Relaxed structures: W2CoRh

The Co and Rh atoms of W2CoRh were arranged in different patterns on the sites that they share. All patterns used one cell of 12 atoms with 6 of these sites, and the atoms and the lattice relaxed.

W2CoRh (P1), P1 order with 67% unlike pairs, relaxed in r2SCAN:
12
Lattice="4.3629 -2.6947 -0.0104 -0.0093 2.6976 4.7129 -4.359 -2.6707 4.7059" pbc="T T T"
W 3.258 -2.692 0.788
Rh 1.123 -1.361 1.545
Rh -1.13 -1.331 3.151
Co 3.269 -1.331 3.19
W 1.071 -2.68 3.868
W 1.128 -0.009 3.883
W -1.095 0.021 5.536
W -1.044 -2.666 5.566
Co 1.053 -1.33 6.23
Rh -3.258 -1.318 6.277
Co -1.071 -1.337 7.881
W -3.337 0.028 8.535

W2CoRh (P1), relaxed in r2SCAN:
12
Lattice="4.3394 -2.7049 -0.0109 0.0104 2.6899 4.7196 -4.3384 -2.7024 4.7131" pbc="T T T"
W 3.277 -2.716 0.804
Rh 1.109 -1.365 1.571
Co -1.059 -1.366 3.211
Co 3.284 -1.371 3.206
W 1.113 -2.719 3.857
W 1.117 -0.02 3.863
W -1.058 -2.719 5.522
W -1.055 -0.02 5.528
Rh -3.226 -1.368 6.29
Rh 1.116 -1.374 6.285
Co -1.051 -1.375 7.925
W -3.219 -0.023 8.582

W2CoRh (P1), P1 order with 50% unlike pairs, relaxed in r2SCAN:
12
Lattice="4.3562 -2.6964 -0.0279 0.0071 2.7057 4.7267 -4.3539 -2.6622 4.6912" pbc="T T T"
W 3.343 -2.653 0.775
Rh 1.137 -1.354 1.548
Rh -1.063 -1.333 3.176
Co 3.325 -1.338 3.171
W 1.185 0.004 3.828
W 1.08 -2.736 3.9
W -1.099 0.03 5.523
W -1.077 -2.663 5.593
Rh 1.093 -1.341 6.248
Co -3.236 -1.332 6.263
Co -1.086 -1.321 7.872
W -3.264 -0.013 8.555
